Computed properties of LuAgNF (R3m)

The starting structure is that of SrO (Fm-3m), with Sr replaced by equal parts of Ag and Lu and O replaced by equal parts of N and F in one ordered arrangement.

VASP relaxed the cell in PBE+D3(BJ), with PBE PAW potentials (N, F, Ag, Lu_3), a 520 eV cutoff, Gaussian smearing of 0.02 eV. That geometry also served for the hybrid HSE06@PBE (GPAW). A copy was also relaxed with the machine-learned potential PET-MAD-S 1.6+D3(BJ).

Computing times, on virtual CPUs of a shared server
Method | k-points | One run
PBE+D3(BJ) (VASP) | 9×9×9 | not given
MS2 (VASP) | 9×9×9 | not given
HSE06@PBE (GPAW) | 5×5×5 | 9.5 min on 4 CPUs
PET-MAD-S 1.6+D3(BJ) | n/a | under 1 s on 1 CPU
One run is the wall time to compute the 4-atom cell from scratch, at fixed geometry with those k-points, plus any analysis of its bands, orbitals and charges, which differs between methods.

A machine-learned potential finds that this structure, once disturbed, distorts and gains at least 21 meV per atom. PBE+D3(BJ) (VASP): With the Lu_3 pseudopotential, Lu's bonds to O and F come out up to about 1% shorter than in all-electron runs with the same functional, and volumes up to 4% smaller.

The crystal is trigonal (R3m). Its primitive cell in fractional coordinates:
a, b, c = 3.441, 3.441, 6.162 Å; α, β, γ = 106.21°, 90°, 120°
N 0.9837 0.9675 0.9512
F 0.5242 0.0484 0.5726
Ag 0.7284 0.4567 0.1851
Lu 0.2637 0.5275 0.7912

At 0 K, PBE+D3(BJ) finds no imaginary vibration at the zone centre, though PET-MAD-S 1.6+D3(BJ) finds almost no stiffness against one strain.

Band gap (eV): PBE+D3(BJ) gives 0.58, HSE06@PBE gives 1.72
Formation energy (eV/atom): PBE+D3(BJ) gives −1.554, PET-MAD-S 1.6+D3(BJ) gives −1.682
Volume per atom (Å³): PBE+D3(BJ) gives 14.95, PET-MAD-S 1.6+D3(BJ) gives 14.54
Harmonic-mean electron mass (m_e): PBE+D3(BJ) gives 0.439

In PBE+D3(BJ) the gap is indirect; the valence edge is mainly Ag d and N p; the conduction edge is mainly Ag s, N p and Lu s.